Relaxed structures: CdHgS2

In CdHgS2, every S atom was replaced by O, Se or Te. Each began in the structure of CdHgS2, and the atoms and the lattice relaxed within its symmetry.

CdHgO2 (P3m1), relaxed in PBEsol (GPAW):
{"group": "P3m1", "cell": {"a": 3.633, "c": 11.812}, "sites": [["Cd", "1b", "1/3", "2/3", 0.0023], ["Cd", "1c", "2/3", "1/3", 0.2437], ["Hg", "1a", 0, 0, 0.7563], ["Hg", "1b", "1/3", "2/3", 0.4966], ["O", "1a", 0, 0, 0.9476], ["O", "1b", "1/3", "2/3", 0.188], ["O", "1b", "1/3", "2/3", 0.6873], ["O", "1c", "2/3", "1/3", 0.4281]]}

CdHgTe2 (P3m1), relaxed in PBEsol (GPAW):
{"group": "P3m1", "cell": {"a": 4.59, "c": 15.02}, "sites": [["Cd", "1b", "1/3", "2/3", 0.0006], ["Cd", "1c", "2/3", "1/3", 0.2491], ["Hg", "1a", 0, 0, 0.7507], ["Hg", "1b", "1/3", "2/3", 0.4998], ["Te", "1a", 0, 0, 0.939], ["Te", "1b", "1/3", "2/3", 0.1874], ["Te", "1b", "1/3", "2/3", 0.6871], ["Te", "1c", "2/3", "1/3", 0.4364]]}

CdHgSe2 (P3m1), held on the lattice of CdHgS2, relaxed in PBEsol (GPAW):
{"group": "P3m1", "cell": {"a": 4.145, "c": 13.515}, "sites": [["Cd", "1b", "1/3", "2/3", 0.0008], ["Cd", "1c", "2/3", "1/3", 0.2471], ["Hg", "1a", 0, 0, 0.7526], ["Hg", "1b", "1/3", "2/3", 0.4989], ["Se", "1a", 0, 0, 0.9415], ["Se", "1b", "1/3", "2/3", 0.1877], ["Se", "1b", "1/3", "2/3", 0.6872], ["Se", "1c", "2/3", "1/3", 0.4342]]}
